Crystal record: Sr2Ag2Bi2Se3S3 (Pm)

This crystal was built from SrAgBiSe3 (P21/m) by making a 1 + 1 superlattice of Se and S (010) planes (on the ordered crystal's own axes).

VASP relaxed the cell in HSE06, with PBE PAW potentials (S, Se, Sr_sv, Ag, Bi_d), a 450 eV cutoff, Gaussian smearing of 0.02 eV, 25% exact exchange screened at 0.2 1/Å, and energies, forces and stresses corrected to twice the k-points along each axis by r2SCAN's change. A copy was also relaxed with r2SCAN (VASP).

Computing times, on virtual CPUs of a shared Intel Xeon server
Method | k-points | One run
HSE06 (VASP) | 3×2×2 | not given
r2SCAN (VASP) | 6×3×3 | not given
r2SCAN+D3(BJ) (GPAW) | 6×3×3 | 7.7 min on 4 CPUs
PBEsol0 (VASP) | 3×2×2 | not given
G0W0@r2SCAN (VASP) | 3×2×2 | not given
One run is the wall time to compute the 12-atom cell from scratch, at fixed geometry with those k-points, plus any analysis of its bands, orbitals and charges, which differs between methods. Semilocal runs correct the energies, forces and stresses of HSE06 (VASP) for a coarse k-mesh, and a single run's time leaves them out.

Spin-orbit coupling is left out of the properties listed below, though the crystal holds Bi. The formation energy's elemental references include the S8 molecule. The HSE06 k-mesh is coarse, which can put its gap about 0.1 eV off.

The crystal is monoclinic (Pm). Its primitive cell in fractional coordinates:
a, b, c = 4.154, 8.579, 9.086 Å; α, β, γ = 103.08°, 90°, 90°
S 0.25 0.8874 0.6201
S 0.25 0.4328 0.6496
S 0.25 0.2317 0
Se 0.75 0.1007 0.3868
Se 0.75 0.5662 0.3345
Se 0.75 0.7504 0.9941
Sr 0.25 0.8151 0.2627
Sr 0.75 0.2045 0.7515
Ag 0.25 0.9133 0.9106
Ag 0.75 0.093 0.0877
Bi 0.25 0.3288 0.3459
Bi 0.75 0.6761 0.6565

Method | Band gap (eV) | Formation energy (eV/atom) | Volume per atom (Å³)
HSE06 | 1.68 | −0.920 | 26.28
r2SCAN | 1.25 | −0.983 | 26.24

In HSE06 the gap is nearly direct; the valence edge is mainly Se p and Ag d. The hybrid PBEsol0 in the program VASP disagrees on the band gap, giving 2.29 eV. Local-orbital LDA in the program SIESTA disagrees on the band gap, giving 0.77 eV.

At 0 K, the machine-learned potential SevenNet-0+D3(BJ) finds no imaginary vibration in a supercell of 24 atoms.